Relaxed structures: Ta2MoCrN4

In Ta2MoCrN4, one Cr atom in 4 was replaced by V, Cu or Sn. All runs used one cell of 32 atoms, in which the atoms and the lattice relaxed.

V substituting for Cr in Ta2MoCrN4 (P-6m2), 1 in 4, relaxed in r2SCAN:
{"group": "P-6m2", "cell": {"a": 5.686, "c": 11.332}, "sites": [["Cr", "3k", 0.5006, 0.0013, 0.5], ["Mo", "1a", 0, 0, 0], ["Mo", "3j", 0.5005, 0.001, 0], ["N", "2h", "1/3", "2/3", 0.3885], ["N", "2i", "2/3", "1/3", 0.122], ["N", "6n", 0.1669, 0.3338, 0.1219], ["N", "6n", 0.333, 0.1665, 0.3889], ["Ta", "2g", 0, 0, 0.2562], ["Ta", "6n", 0.5, 0.0001, 0.2577], ["V", "1b", 0, 0, 0.5]]}

V substituting for Cr in Ta2MoCrN4 (P-6m2), 1 in 4, relaxed in PBEsol:
{"group": "P-6m2", "cell": {"a": 5.66, "c": 11.263}, "sites": [["Cr", "3k", 0.5009, 0.0018, 0.5], ["Mo", "1a", 0, 0, 0], ["Mo", "3j", 0.5005, 0.001, 0], ["N", "2h", "1/3", "2/3", 0.3883], ["N", "2i", "2/3", "1/3", 0.1222], ["N", "6n", 0.1669, 0.3337, 0.1221], ["N", "6n", 0.3333, 0.1666, 0.3887], ["Ta", "2g", 0, 0, 0.2562], ["Ta", "6n", 0.5, 0.0001, 0.2575], ["V", "1b", 0, 0, 0.5]]}

V substituting for Cr in Ta2MoCrN4 (P-6m2), 1 in 4, relaxed in HSE06:
{"group": "P-6m2", "cell": {"a": 5.66, "c": 11.259}, "sites": [["Cr", "3k", 0.0091, 0.5046, 0.5], ["Mo", "1a", 0, 0, 0], ["Mo", "3j", 0.5001, 0.0003, 0], ["N", "2h", "1/3", "2/3", 0.3908], ["N", "2i", "2/3", "1/3", 0.1215], ["N", "6n", 0.1669, 0.3338, 0.1208], ["N", "6n", 0.3331, 0.1665, 0.3883], ["Ta", "2g", 0, 0, 0.257], ["Ta", "6n", 0.0001, 0.5001, 0.2578], ["V", "1b", 0, 0, 0.5]]}

Cu substituting for Cr in Ta2MoCrN4 (P-6m2), 1 in 4, spin-polarized, relaxed in r2SCAN:
{"group": "P-6m2", "cell": {"a": 5.804, "c": 11.251}, "sites": [["Cr", "3k", 0.516, 0.0319, 0.5], ["Cu", "1b", 0, 0, 0.5], ["Mo", "1a", 0, 0, 0], ["Mo", "3j", 0.5008, 0.0016, 0], ["N", "2h", "1/3", "2/3", 0.3763], ["N", "2i", "2/3", "1/3", 0.1233], ["N", "6n", 0.166, 0.3321, 0.1229], ["N", "6n", 0.3473, 0.1736, 0.3769], ["Ta", "2g", 0, 0, 0.26], ["Ta", "6n", 0.0047, 0.5024, 0.256]]}

Cu substituting for Cr in Ta2MoCrN4 (P-6m2), 1 in 4, spin-polarized, relaxed in PBEsol:
{"group": "P-6m2", "cell": {"a": 5.714, "c": 11.181}, "sites": [["Cr", "3k", 0.5001, 0.0001, 0.5], ["Cu", "1b", 0, 0, 0.5], ["Mo", "1a", 0, 0, 0], ["Mo", "3j", 0.5001, 0.0001, 0], ["N", "2h", "1/3", "2/3", 0.389], ["N", "2i", "2/3", "1/3", 0.1231], ["N", "6n", 0.166, 0.332, 0.1227], ["N", "6n", 0.3474, 0.1737, 0.3823], ["Ta", "2g", 0, 0, 0.2625], ["Ta", "6n", 0.0011, 0.5005, 0.2572]]}

Cu substituting for Cr in Ta2MoCrN4 (P-6m2), 1 in 4, spin-polarized, relaxed in HSE06:
{"group": "P-6m2", "cell": {"a": 5.813, "c": 11.233}, "sites": [["Cr", "3k", 0.5208, 0.0416, 0.5], ["Cu", "1b", 0, 0, 0.5], ["Mo", "1a", 0, 0, 0], ["Mo", "3j", 0.5009, 0.0017, 0], ["N", "2h", "1/3", "2/3", 0.3695], ["N", "2i", "2/3", "1/3", 0.1214], ["N", "6n", 0.1664, 0.3328, 0.1217], ["N", "6n", 0.3462, 0.1731, 0.3731], ["Ta", "2g", 0, 0, 0.258], ["Ta", "6n", 0.0043, 0.5021, 0.2546]]}

Sn substituting for Cr in Ta2MoCrN4 (P-6m2), 1 in 4, relaxed in r2SCAN:
{"group": "P-6m2", "cell": {"a": 5.744, "c": 11.406}, "sites": [["Cr", "3k", 0.0068, 0.5034, 0.5], ["Mo", "1a", 0, 0, 0], ["Mo", "3j", 0.5019, 0.0039, 0], ["N", "2h", "1/3", "2/3", 0.3892], ["N", "2i", "2/3", "1/3", 0.124], ["N", "6n", 0.1671, 0.3342, 0.1203], ["N", "6n", 0.3437, 0.1718, 0.3789], ["Sn", "1b", 0, 0, 0.5], ["Ta", "2g", 0, 0, 0.2496], ["Ta", "6n", 0.0052, 0.5026, 0.2557]]}

Sn substituting for Cr in Ta2MoCrN4 (P-6m2), 1 in 4, relaxed in PBEsol:
{"group": "P-6m2", "cell": {"a": 5.717, "c": 11.34}, "sites": [["Cr", "3k", 0.003, 0.5015, 0.5], ["Mo", "1a", 0, 0, 0], ["Mo", "3j", 0.5015, 0.0031, 0], ["N", "2h", "1/3", "2/3", 0.3883], ["N", "2i", "2/3", "1/3", 0.1228], ["N", "6n", 0.1671, 0.3342, 0.1205], ["N", "6n", 0.3448, 0.1724, 0.3795], ["Sn", "1b", 0, 0, 0.5], ["Ta", "2g", 0, 0, 0.2498], ["Ta", "6n", 0.003, 0.5015, 0.2555]]}

Sn substituting for Cr in Ta2MoCrN4 (P-6m2), 1 in 4, relaxed in HSE06:
{"group": "P-6m2", "cell": {"a": 5.738, "c": 11.335}, "sites": [["Cr", "3k", 0.0183, 0.5091, 0.5], ["Mo", "1a", 0, 0, 0], ["Mo", "3j", 0.5025, 0.005, 0], ["N", "2h", "1/3", "2/3", 0.3913], ["N", "2i", "2/3", "1/3", 0.1244], ["N", "6n", 0.1671, 0.3342, 0.1195], ["N", "6n", 0.345, 0.1725, 0.376], ["Sn", "1b", 0, 0, 0.5], ["Ta", "2g", 0, 0, 0.2497], ["Ta", "6n", 0.006, 0.503, 0.2559]]}
